Relaxed structures from a DFT study of As on Se's site in GeSe2 (I-42d)

They can include metastable forms and reference structures, such as a clean host or a free molecule. Learned potentials proposed many of the starting structures, and made any amorphous part.

A periodic cell (AsGe16Se31, net moment 1 μB), relaxed in r2SCAN+rVV10:
48
Lattice="-11.5864 0 0 0 -11.5864 0 -5.7932 -5.7932 9.6418" pbc="T T T"
Ge -11.524 -11.547 0.013
Ge -5.8 -5.802 0.002
Ge -0.019 -5.79 0.023
As -9.955 -10.149 1.232
Se -4.373 -10.144 1.206
Se -7.244 -7.241 1.213
Se -1.421 -7.248 1.242
Se -10.152 -4.351 1.22
Se -4.362 -4.354 1.206
Se -7.237 -1.46 1.188
Se -1.417 -1.426 1.179
Ge -11.527 -8.706 2.405
Ge -5.818 -8.705 2.413
Ge -11.589 -2.877 2.398
Ge -5.794 -2.896 2.406
Se -10.164 -13.007 3.62
Se -4.34 -13.04 3.6
Se -13.029 -10.133 3.591
Se -7.286 -10.111 3.635
Se -4.363 -7.291 3.635
Se -13.021 -4.328 3.609
Se -7.261 -4.316 3.609
Se -10.187 -7.209 3.695
Ge -8.69 -14.446 4.817
Ge -14.476 -8.722 4.823
Ge -2.901 -2.902 4.808
Ge -8.712 -8.644 4.853
Se -13.05 -13.059 6.038
Se -7.249 -13.022 6.038
Se -4.341 -10.169 6.027
Se -10.13 -10.139 6.038
Se -13.032 -7.254 5.998
Se -4.34 -4.361 5.998
Se -10.117 -4.332 6.02
Se -7.234 -7.246 6.061
Ge -14.494 -11.619 7.239
Ge -8.684 -11.573 7.25
Ge -14.501 -5.834 7.196
Ge -8.667 -5.763 7.237
Se -13.07 -15.962 8.417
Se -10.131 -13.025 8.444
Se -13.057 -10.172 8.444
Se -15.978 -7.25 8.37
Se -10.133 -7.203 8.426
Se -7.23 -15.923 8.458
Se -15.97 -13.046 8.452
Se -7.236 -10.128 8.452
Ge -11.603 -5.79 9.632

A periodic cell (AsGe16Se31, charge +1), relaxed in HSE06:
48
Lattice="-11.5864 0 0 0 -11.5864 0 -5.7932 -5.7932 9.6418" pbc="T T T"
Ge -5.753 -5.759 0.022
Ge -6.027 -11.486 0.21
Se -1.237 -7.375 1.074
Se -4.476 -10.059 1.209
Se -10.146 -4.324 1.184
Se -4.325 -4.308 1.214
Se -1.433 -1.406 1.194
As -9.739 -10.726 1.252
Se -7.204 -7.14 1.286
Se -7.29 -1.536 1.322
Ge -11.249 -8.774 2.162
Ge -11.631 -2.923 2.367
Ge -5.775 -8.564 2.504
Ge -5.757 -2.927 2.473
Se -12.822 -10.076 3.447
Se -10.086 -7.25 3.539
Se -4.314 -13.056 3.649
Se -10.247 -13.035 3.61
Se -4.198 -7.205 3.608
Se -13.046 -4.359 3.586
Se -7.287 -4.3 3.641
Se -7.178 -10.019 3.719
Ge -14.256 -8.642 4.715
Ge -8.708 -14.4 4.807
Ge -14.461 -2.929 4.831
Ge -8.736 -8.645 4.866
Se -4.084 -10.183 5.834
Se -7.269 -12.97 6.001
Se -10.162 -10.135 6.016
Se -10.157 -4.258 6.009
Se -4.404 -4.338 5.981
Se -12.965 -13.214 6.117
Se -12.986 -7.106 6.055
Se -7.389 -7.225 6.165
Ge -14.345 -11.613 7.178
Ge -8.702 -11.545 7.228
Ge -14.71 -5.912 7.166
Ge -8.785 -5.685 7.287
Se -16.135 -7.473 8.14
Se -15.92 -12.952 8.323
Se -12.983 -10.15 8.422
Se -7.246 -10.124 8.428
Se -10.433 -6.982 8.433
Se -7.195 -15.969 8.47
Se -10.104 -12.988 8.47
Se -13.85 -15.995 8.998
Ge -5.738 -5.952 9.5
Ge -5.757 -11.549 9.573

A periodic cell (AsGe16Se31, net moment 1 μB), relaxed in HSE06:
48
Lattice="-11.5864 0 0 0 -11.5864 0 -5.7932 -5.7932 9.6418" pbc="T T T"
Ge -5.826 -11.574 0.002
Ge -5.8 -5.799 0.009
Ge -0.002 -5.795 0
Se -4.398 -10.141 1.215
Se -1.387 -7.27 1.209
Se -7.228 -7.238 1.226
Se -4.382 -4.35 1.22
Se -10.163 -4.344 1.2
Se -7.235 -1.462 1.192
Se -1.415 -1.44 1.15
As -9.97 -10.246 1.275
Ge -11.513 -8.724 2.384
Ge -5.806 -8.686 2.432
Ge -11.601 -2.884 2.377
Ge -5.8 -2.887 2.415
Se -10.174 -13.024 3.595
Se -4.338 -13.044 3.599
Se -13.018 -10.124 3.577
Se -4.332 -7.277 3.623
Se -13.025 -4.32 3.595
Se -7.26 -4.298 3.621
Se -7.256 -10.091 3.658
Se -10.169 -7.238 3.659
Ge -8.708 -14.446 4.809
Ge -14.456 -8.713 4.803
Ge -8.711 -8.65 4.849
Ge -2.896 -2.899 4.797
Se -13.053 -13.065 6.028
Se -7.284 -13.013 6.025
Se -4.295 -10.165 6.015
Se -10.127 -10.13 6.035
Se -13.039 -7.249 6
Se -4.316 -4.356 5.995
Se -10.124 -4.322 6.016
Se -7.272 -7.232 6.064
Ge -14.47 -11.615 7.234
Ge -8.702 -11.571 7.247
Ge -14.502 -5.835 7.197
Ge -8.689 -5.75 7.239
Se -15.989 -7.257 8.338
Se -13.107 -15.969 8.448
Se -15.95 -13.03 8.429
Se -13.042 -10.174 8.443
Se -7.236 -10.153 8.439
Se -10.149 -7.177 8.433
Se -7.231 -15.93 8.45
Se -10.129 -13.014 8.459
Ge -17.331 -17.362 9.621

A periodic cell (AsGe16Se31, charge -1), relaxed in HSE06:
48
Lattice="-11.5864 0 0 0 -11.5864 0 -5.7932 -5.7932 9.6418" pbc="T T T"
Ge -11.608 -5.83 0.049
Ge -5.803 -5.795 0.007
Ge -11.499 -11.507 0.064
Se -1.411 -1.478 1.11
As -9.976 -10.12 1.184
Se -4.379 -10.143 1.191
Se -7.229 -7.256 1.199
Se -10.175 -4.352 1.213
Se -4.371 -4.351 1.214
Se -7.233 -1.439 1.194
Se -1.437 -7.209 1.308
Ge -11.514 -8.77 2.337
Ge -5.8 -8.698 2.41
Ge -11.596 -2.86 2.378
Ge -5.8 -2.883 2.398
Se -10.111 -13.023 3.556
Se -4.346 -13.046 3.598
Se -13.04 -10.112 3.601
Se -7.237 -10.104 3.641
Se -4.353 -7.279 3.618
Se -13.017 -4.284 3.629
Se -7.242 -4.302 3.612
Se -10.195 -7.273 3.663
Ge -2.903 -14.466 4.822
Ge -8.714 -8.67 4.818
Ge -2.897 -8.716 4.81
Ge -8.722 -2.889 4.804
Se -7.277 -13.056 6.024
Se -13.083 -13.021 6.049
Se -10.114 -10.161 6.018
Se -4.348 -10.132 6.043
Se -13.07 -7.234 5.986
Se -10.125 -4.357 6.001
Se -4.326 -4.338 6.011
Se -7.272 -7.269 6.055
Ge -8.685 -11.592 7.231
Ge -14.506 -5.815 7.216
Ge -8.684 -5.781 7.237
Ge -14.522 -11.581 7.259
Se -13.026 -15.966 8.388
Se -7.245 -15.97 8.45
Se -13.035 -10.16 8.437
Se -7.212 -10.188 8.425
Se -15.981 -7.212 8.378
Se -10.157 -7.218 8.414
Se -15.898 -13.036 8.517
Se -10.134 -13.007 8.454
Ge -11.598 -5.795 9.62

A periodic cell (AsGe16Se31, charge +1), relaxed in DD-RSH-CAM:
48
Lattice="-11.5864 0 0 0 -11.5864 0 -5.7932 -5.7932 9.6418" pbc="T T T"
Ge -5.752 -5.755 0.012
Ge -6.032 -11.5 0.224
Se -1.235 -7.359 1.068
As -9.744 -10.709 1.229
Se -4.486 -10.056 1.196
Se -10.154 -4.323 1.182
Se -4.343 -4.302 1.214
Se -1.421 -1.417 1.204
Se -7.194 -7.139 1.277
Se -7.299 -1.536 1.344
Ge -11.249 -8.751 2.155
Ge -11.624 -2.928 2.383
Ge -5.769 -8.559 2.498
Ge -5.769 -2.934 2.485
Se -12.8 -10.065 3.45
Se -10.066 -7.248 3.53
Se -10.232 -13.056 3.629
Se -4.187 -7.201 3.588
Se -13.048 -4.368 3.581
Se -4.322 -13.067 3.653
Se -7.164 -10.01 3.722
Se -7.28 -4.315 3.662
Ge -14.248 -8.63 4.701
Ge -8.71 -14.425 4.826
Ge -14.454 -2.931 4.821
Ge -8.731 -8.647 4.862
Se -4.066 -10.176 5.813
Se -7.285 -12.979 6.012
Se -10.152 -10.134 6.009
Se -10.164 -4.267 6.03
Se -4.399 -4.334 5.972
Se -12.972 -13.201 6.099
Se -12.991 -7.104 6.061
Se -7.409 -7.221 6.173
Ge -14.343 -11.606 7.168
Ge -8.698 -11.536 7.232
Ge -14.717 -5.911 7.16
Ge -8.805 -5.698 7.307
Se -16.138 -7.469 8.136
Se -15.915 -12.942 8.312
Se -12.985 -10.151 8.419
Se -7.238 -10.116 8.423
Se -10.447 -7.003 8.448
Se -7.215 -15.98 8.485
Se -10.096 -12.981 8.469
Se -13.854 -15.995 9.001
Ge -5.746 -5.957 9.498
Ge -5.753 -11.543 9.562

A periodic cell (AsGe16Se31, net moment 1 μB), relaxed in DD-RSH-CAM:
48
Lattice="-11.5864 0 0 0 -11.5864 0 -5.7932 -5.7932 9.6418" pbc="T T T"
Ge -5.824 -11.576 0
Ge -5.799 -5.801 0.013
Ge -0.002 -5.793 0.005
Se -4.407 -10.141 1.217
Se -1.386 -7.269 1.209
Se -7.226 -7.239 1.227
Se -4.386 -4.35 1.221
Se -10.16 -4.345 1.2
Se -7.231 -1.461 1.191
Se -1.413 -1.441 1.151
As -9.976 -10.245 1.274
Ge -11.517 -8.72 2.387
Ge -5.806 -8.683 2.435
Ge -11.599 -2.885 2.371
Ge -5.801 -2.886 2.413
Se -4.338 -13.051 3.599
Se -10.174 -13.033 3.594
Se -13.017 -10.124 3.577
Se -4.33 -7.279 3.623
Se -13.025 -4.308 3.596
Se -7.259 -4.292 3.621
Se -7.252 -10.089 3.659
Se -10.166 -7.241 3.659
Ge -8.708 -14.446 4.81
Ge -14.455 -8.714 4.8
Ge -8.71 -8.652 4.847
Ge -2.898 -2.899 4.802
Se -13.052 -13.066 6.027
Se -7.288 -13.013 6.025
Se -4.29 -10.164 6.013
Se -10.125 -10.129 6.032
Se -13.046 -7.25 6
Se -4.315 -4.357 5.996
Se -10.119 -4.321 6.017
Se -7.282 -7.23 6.065
Ge -14.469 -11.615 7.229
Ge -8.704 -11.57 7.243
Ge -14.501 -5.834 7.196
Ge -8.691 -5.749 7.244
Se -15.986 -7.253 8.335
Se -13.105 -15.975 8.448
Se -7.231 -15.931 8.45
Se -15.949 -13.018 8.431
Se -13.042 -10.183 8.443
Se -7.236 -10.162 8.439
Se -10.148 -7.178 8.434
Se -10.127 -13.006 8.461
Ge -17.334 -5.78 9.617

A periodic cell (AsGe16Se31, charge -1), relaxed in DD-RSH-CAM:
48
Lattice="-11.5864 0 0 0 -11.5864 0 -5.7932 -5.7932 9.6418" pbc="T T T"
Ge -11.61 -5.835 0.044
Ge -5.8 -5.795 0.007
Ge -11.498 -11.505 0.058
Se -1.398 -1.481 1.107
As -9.98 -10.117 1.181
Se -4.394 -10.142 1.19
Se -7.222 -7.254 1.199
Se -10.196 -4.352 1.218
Se -4.376 -4.349 1.214
Se -7.227 -1.436 1.193
Se -1.437 -7.203 1.309
Ge -11.518 -8.767 2.336
Ge -5.803 -8.697 2.415
Ge -11.598 -2.856 2.391
Ge -5.801 -2.881 2.398
Se -10.108 -13.021 3.562
Se -4.349 -13.048 3.598
Se -13.035 -10.105 3.604
Se -7.234 -10.107 3.641
Se -4.351 -7.288 3.621
Se -13.015 -4.291 3.629
Se -7.239 -4.297 3.611
Se -10.194 -7.279 3.662
Ge -2.897 -14.464 4.811
Ge -8.711 -8.673 4.812
Ge -2.9 -8.723 4.814
Ge -8.722 -2.891 4.802
Se -7.287 -13.057 6.026
Se -10.103 -10.163 6.016
Se -4.349 -10.137 6.043
Se -13.085 -7.235 5.991
Se -10.125 -4.356 5.997
Se -4.311 -4.334 6.007
Se -13.094 -13.022 6.052
Se -7.284 -7.269 6.054
Ge -8.683 -11.591 7.236
Ge -14.506 -5.811 7.223
Ge -8.688 -5.779 7.235
Ge -14.522 -11.577 7.262
Se -13.017 -15.965 8.383
Se -7.248 -15.974 8.445
Se -13.032 -10.164 8.44
Se -7.211 -10.189 8.427
Se -15.977 -7.211 8.381
Se -10.149 -7.219 8.416
Se -15.894 -13.034 8.515
Se -10.133 -13.005 8.454
Ge -11.597 -5.799 9.613

A periodic cell (AsGe16Se31, net moment 1 μB), relaxed in HSE06:
48
Lattice="-11.5864 0 0 0 -11.5864 0 -5.7932 -5.7932 9.6418" pbc="T T T"
Ge -11.523 -11.546 0.004
Ge -11.606 -5.795 0.035
As -9.974 -10.113 1.209
Se -4.402 -10.145 1.204
Se -7.223 -7.238 1.218
Se -10.162 -4.354 1.222
Se -4.382 -4.353 1.204
Se -7.222 -1.46 1.184
Se -1.387 -1.415 1.192
Se -1.421 -7.241 1.252
Ge -11.539 -8.697 2.416
Ge -5.817 -8.702 2.419
Ge -11.586 -2.884 2.401
Ge -5.794 -2.892 2.403
Se -4.337 -13.055 3.596
Se -10.155 -13.035 3.617
Se -13.024 -10.13 3.59
Se -7.302 -10.095 3.616
Se -4.357 -7.298 3.63
Se -13.027 -4.31 3.608
Se -7.253 -4.296 3.612
Se -10.191 -7.223 3.703
Ge -8.688 -14.453 4.822
Ge -2.89 -8.73 4.808
Ge -2.908 -2.906 4.808
Ge -8.716 -8.65 4.851
Se -13.073 -13.064 6.038
Se -7.265 -13.02 6.034
Se -4.314 -10.173 6.027
Se -13.065 -7.261 5.996
Se -4.325 -4.365 6.003
Se -10.096 -4.334 6.031
Se -10.114 -10.134 6.051
Se -7.26 -7.248 6.058
Ge -14.491 -11.621 7.245
Ge -8.687 -11.577 7.249
Ge -14.498 -5.833 7.203
Ge -8.665 -5.767 7.246
Se -13.053 -15.973 8.398
Se -10.133 -13.009 8.447
Se -13.052 -10.178 8.436
Se -15.968 -7.239 8.379
Se -10.13 -7.197 8.428
Se -7.227 -15.933 8.452
Se -15.969 -13.026 8.456
Se -7.235 -10.157 8.454
Ge -11.595 -11.592 9.64
Ge -11.602 -5.795 9.622

A periodic cell (AsGe16Se31, net moment 1 μB), relaxed in DD-RSH-CAM:
48
Lattice="-11.5864 0 0 0 -11.5864 0 -5.7932 -5.7932 9.6418" pbc="T T T"
Ge -11.515 -11.547 0.017
Ge -11.604 -5.799 0.038
As -9.968 -10.079 1.187
Se -4.396 -10.142 1.207
Se -7.229 -7.231 1.211
Se -10.167 -4.353 1.224
Se -4.381 -4.349 1.202
Se -7.225 -1.455 1.18
Se -1.383 -1.417 1.193
Se -1.426 -7.239 1.252
Ge -11.545 -8.695 2.417
Ge -5.826 -8.702 2.406
Ge -11.59 -2.889 2.405
Ge -5.799 -2.891 2.395
Se -4.339 -13.067 3.595
Se -10.155 -13.045 3.621
Se -13.023 -10.123 3.597
Se -7.305 -10.089 3.616
Se -4.359 -7.317 3.624
Se -13.026 -4.317 3.613
Se -7.248 -4.294 3.613
Se -10.195 -7.235 3.713
Ge -8.682 -14.455 4.825
Ge -14.476 -8.729 4.819
Ge -2.904 -2.907 4.81
Ge -8.709 -8.647 4.861
Se -13.072 -13.062 6.037
Se -7.263 -13.016 6.033
Se -4.325 -10.168 6.026
Se -13.061 -7.258 6
Se -4.33 -4.358 6.001
Se -10.1 -4.326 6.029
Se -10.113 -10.131 6.052
Se -7.248 -7.244 6.062
Ge -14.497 -11.62 7.235
Ge -8.688 -11.579 7.247
Ge -14.505 -5.832 7.195
Ge -8.669 -5.767 7.236
Se -13.046 -15.989 8.387
Se -10.131 -13.008 8.449
Se -13.054 -10.189 8.432
Se -15.964 -7.236 8.385
Se -10.126 -7.19 8.431
Se -7.228 -15.953 8.459
Se -15.964 -13.024 8.456
Se -7.235 -10.167 8.458
Ge -11.593 -11.59 9.641
Ge -11.598 -5.792 9.628
